Relaxed structures: Al3Sn

Films of Al3Sn with (100) faces were cut to different thicknesses. Each has the bulk's composition, and bare surfaces. The in-plane lattice was held at the bulk's, and all atoms relaxed.

Al3Sn (I4/mmm), relaxed in PBE (SIESTA):
{"group": "I4/mmm", "cell": {"a": 4.243, "c": 8.74}, "sites": [["Al", "2b", 0, 0, 0.5], ["Al", "4d", 0, 0.5, 0.25], ["Sn", "2a", 0, 0, 0]]}

The (100) surface of Al3Sn (I4/mmm), 4.3 Å film, relaxed in PBEsol (GPAW):
8
Lattice="4.1956 0 0 0 8.6243 0 0 0 15.1275" pbc="T T F"
Sn 2.098 4.312 6.047
Al 0 1.925 6.671
Al 0 6.699 6.671
Al 2.098 0 6.838
Al 0 4.312 8.29
Al 2.098 2.387 8.457
Al 2.098 6.237 8.457
Sn 0 0 9.081

The (100) surface of Al3Sn (I4/mmm), 4.3 Å film, relaxed in PBE (SIESTA):
8
Lattice="4.2432 0 0 0 8.74 0 0 0 15.1275" pbc="T T F"
Sn 2.122 4.37 5.964
Al 0 1.908 6.677
Al 0 6.832 6.677
Al 2.122 0 6.861
Al 0 4.37 8.266
Al 2.122 2.462 8.451
Al 2.122 6.278 8.451
Sn 0 0 9.164

The (100) surface of Al3Sn (I4/mmm), 6.4 Å film, relaxed in PBEsol (GPAW):
12
Lattice="4.1956 0 0 0 8.6243 0 0 0 17.255" pbc="T T F"
Sn 2.098 4.312 6.317
Al 2.098 0 6.464
Al 0 2.154 6.596
Al 0 6.47 6.596
Sn 0 0 8.628
Al 2.098 2.302 8.628
Al 0 4.312 8.628
Al 2.098 6.322 8.628
Al 0 2.154 10.659
Al 0 6.47 10.659
Al 2.098 0 10.791
Sn 2.098 4.312 10.939

The (100) surface of Al3Sn (I4/mmm), 6.4 Å film, relaxed in PBE (SIESTA):
12
Lattice="4.2432 0 0 0 8.74 0 0 0 17.255" pbc="T T F"
Sn 2.122 4.37 6.255
Al 2.122 0 6.419
Al 0 2.182 6.602
Al 0 6.557 6.602
Sn 0 0 8.628
Al 2.122 2.392 8.628
Al 0 4.37 8.628
Al 2.122 6.348 8.628
Al 0 2.182 10.654
Al 0 6.557 10.654
Al 2.122 0 10.836
Sn 2.122 4.37 11

The (100) surface of Al3Sn (I4/mmm), 8.5 Å film, relaxed in PBEsol (GPAW):
16
Lattice="4.1956 0 0 0 8.6243 0 0 0 19.3826" pbc="T T F"
Sn 2.098 4.312 6.228
Al 2.098 0 6.596
Al 0 2.082 6.626
Al 0 6.543 6.626
Al 0 4.312 8.439
Al 2.098 2.255 8.533
Al 2.098 6.369 8.533
Sn 0 0 8.794
Sn 2.098 4.312 10.588
Al 0 2.057 10.85
Al 0 6.567 10.85
Al 2.098 0 10.943
Al 2.098 2.231 12.757
Al 0 4.312 12.787
Al 2.098 6.394 12.757
Sn 0 0 13.155

The (100) surface of Al3Sn (I4/mmm), 8.5 Å film, relaxed in PBE (SIESTA):
16
Lattice="4.2432 0 0 0 8.74 0 0 0 19.3826" pbc="T T F"
Sn 2.122 4.37 5.95
Al 0 1.989 6.488
Al 0 6.751 6.488
Al 2.122 0 6.574
Al 0 4.37 8.19
Al 2.122 2.388 8.308
Al 2.122 6.352 8.308
Sn 0 0 8.911
Sn 2.122 4.37 10.472
Al 0 1.982 11.074
Al 0 6.758 11.074
Al 2.122 0 11.192
Al 0 4.37 12.808
Al 2.122 2.381 12.895
Al 2.122 6.359 12.895
Sn 0 0 13.432

The (100) surface of Al3Sn (I4/mmm), 10.6 Å film, relaxed in PBEsol (GPAW):
20
Lattice="4.1956 0 0 0 8.6243 0 0 0 21.5101" pbc="T T F"
Sn 2.098 4.312 6.406
Al 2.098 0 6.522
Al 0 2.088 6.631
Al 0 6.536 6.631
Al 0 4.312 8.574
Sn 0 0 8.696
Al 2.098 2.221 8.651
Al 2.098 6.404 8.651
Al 2.098 0 10.755
Al 0 2.172 10.755
Sn 2.098 4.312 10.755
Al 0 6.452 10.755
Sn 0 0 12.814
Al 2.098 2.221 12.859
Al 0 4.312 12.936
Al 2.098 6.404 12.859
Al 0 2.088 14.879
Al 0 6.536 14.879
Al 2.098 0 14.988
Sn 2.098 4.312 15.104

The (100) surface of Al3Sn (I4/mmm), 10.6 Å film, relaxed in PBE (SIESTA):
20
Lattice="4.2432 0 0 0 8.74 0 0 0 21.5101" pbc="T T F"
Sn 2.122 4.37 6.322
Al 2.122 0 6.45
Al 0 2.105 6.597
Al 0 6.635 6.597
Al 0 4.37 8.534
Al 2.122 2.266 8.629
Al 2.122 6.474 8.629
Sn 0 0 8.678
Al 2.122 0 10.755
Al 0 2.201 10.755
Sn 2.122 4.37 10.755
Al 0 6.539 10.755
Sn 0 0 12.832
Al 2.122 2.266 12.881
Al 2.122 6.474 12.881
Al 0 4.37 12.976
Al 0 2.105 14.913
Al 0 6.635 14.913
Al 2.122 0 15.06
Sn 2.122 4.37 15.188
